Relaxed structures: Ge3SiO8

In Ge3SiO8, one Ge atom in 6 (site 2 of 2) was replaced by In, Sb or Bi. All runs used one cell of 24 atoms, in which the atoms and the lattice relaxed.

Ge3SiO8 (Cmmm), relaxed in PBEsol (GPAW):
{"group": "Cmmm", "cell": {"a": 6.182, "b": 6.198, "c": 5.692}, "sites": [["Ge", "2d", 0, 0, 0.5], ["Ge", "4l", 0, 0.5, 0.2458], ["O", "4g", 0.2029, 0.5, 0], ["O", "4h", 0.1938, 0.5, 0.5], ["O", "8n", 0, 0.1897, 0.2385], ["Si", "2a", 0, 0, 0]]}

In substituting for Ge (site 2 of 2) in Ge3SiO8 (Cmmm), 1 in 6, spin-polarized, relaxed in PBEsol (GPAW):
{"group": "Immm", "cell": {"a": 6.229, "b": 6.333, "c": 11.591}, "sites": [["Ge", "2c", 0, 0, 0.5], ["Ge", "4j", 0, 0.5, 0.1255], ["Ge", "4j", 0, 0.5, 0.3701], ["In", "2a", 0, 0, 0], ["O", "4g", 0, 0.3185, 0], ["O", "4h", 0, 0.3103, 0.5], ["O", "8l", 0, 0.2969, 0.2481], ["O", "8m", 0.1875, 0, 0.3714], ["O", "8m", 0.1991, 0, 0.1466], ["Si", "4i", 0, 0, 0.2538]]}

Sb substituting for Ge (site 2 of 2) in Ge3SiO8 (Cmmm), 1 in 6, relaxed in PBEsol (GPAW):
{"group": "Immm", "cell": {"a": 6.269, "b": 6.306, "c": 11.635}, "sites": [["Ge", "2c", 0, 0, 0.5], ["Ge", "4j", 0, 0.5, 0.13], ["Ge", "4j", 0, 0.5, 0.3711], ["O", "4g", 0, 0.3167, 0], ["O", "4h", 0, 0.3096, 0.5], ["O", "8l", 0, 0.2967, 0.2502], ["O", "8m", 0.1884, 0, 0.3711], ["O", "8m", 0.1944, 0, 0.1415], ["Sb", "2a", 0, 0, 0], ["Si", "4i", 0, 0, 0.2557]]}

Bi substituting for Ge (site 2 of 2) in Ge3SiO8 (Cmmm), 1 in 6, relaxed in PBEsol (GPAW):
{"group": "Immm", "cell": {"a": 6.266, "b": 6.385, "c": 11.711}, "sites": [["Bi", "2a", 0, 0, 0], ["Ge", "2c", 0, 0, 0.5], ["Ge", "4j", 0, 0.5, 0.1306], ["Ge", "4j", 0, 0.5, 0.3693], ["O", "4g", 0, 0.3263, 0], ["O", "4h", 0, 0.3121, 0.5], ["O", "8l", 0, 0.2977, 0.2491], ["O", "8m", 0.1873, 0, 0.3724], ["O", "8m", 0.1994, 0, 0.1496], ["Si", "4i", 0, 0, 0.2571]]}

Bi substituting for Ge (site 2 of 2) in Ge3SiO8 (Cmmm), 1 in 6, relaxed in LAK (VASP):
{"group": "Immm", "cell": {"a": 6.278, "b": 6.42, "c": 11.736}, "sites": [["Bi", "2a", 0, 0, 0], ["Ge", "2c", 0, 0, 0.5], ["Ge", "4j", 0, 0.5, 0.1306], ["Ge", "4j", 0, 0.5, 0.3686], ["O", "4g", 0, 0.3276, 0], ["O", "4h", 0, 0.3129, 0.5], ["O", "8l", 0, 0.2982, 0.249], ["O", "8m", 0.1859, 0, 0.3719], ["O", "8m", 0.1985, 0, 0.1512], ["Si", "4i", 0, 0, 0.2572]]}
